Crystal record: SnHg3Se4 (I4/mmm)

This crystal was derived from SnGe3Se4 (I4/mmm; itself made from GeSe by substitution) by replacing Ge by Hg.

Structure relaxed by r2SCAN in the program VASP. Relaxed separately: PBEsol (VASP) and the machine-learned potential PET-OMat-S.

Computing times, on virtual CPUs of a shared Intel Xeon server
Method | k-points | One run
r2SCAN (VASP) | 9×9×9 | not given
r2SCAN (GPAW) | 9×9×9 | 8.4 min on 8 CPUs
PBEsol (VASP) | 9×9×9 | not given
HLE17 (VASP) | 9×9×9 | not given
HSE06 (VASP) | 5×5×5 | not given
PET-OMat-S | n/a | under 1 s on 1 CPU
One run is the wall time to compute the 8-atom cell from scratch, at fixed geometry with those k-points, plus any analysis of its bands, orbitals and charges, which differs between methods.

A machine-learned potential finds that this structure, once disturbed, distorts and gains at least 46 meV per atom. The density of states is a broadened average over interpolated bands, and can be 20% or more from the value at the Fermi level itself.

Property | Method and value
Formation energy (eV/atom) | r2SCAN gives −0.212, PBEsol gives −0.216, PET-OMat-S gives −0.156
Volume per atom (Å³) | r2SCAN gives 24.32, PBEsol gives 23.51, PET-OMat-S gives 25.15
Bulk modulus (GPa) | PET-OMat-S gives 53
Density of states at E_F (states/eV per atom) | r2SCAN gives 0.25, PBEsol gives 0.27

It has no band gap in r2SCAN.

At 0 K, PET-OMat-S finds it unstable, with imaginary vibration in a supercell of 64 atoms (down to 61i cm⁻¹).

The crystal is tetragonal (I4/mmm). Its primitive cell in extended XYZ format, in Å:
8
Lattice="-2.8923 2.8923 5.8143 2.8923 -2.8923 5.8143 2.8923 2.8923 -5.8143" pbc="T T T"
Hg 0 2.892 2.907
Hg 2.892 0 2.907
Hg 0 0 5.814
Se 0 2.892 0
Se 2.892 0 0
Se 0 0 8.76
Se 0 0 2.869
Sn 0 0 0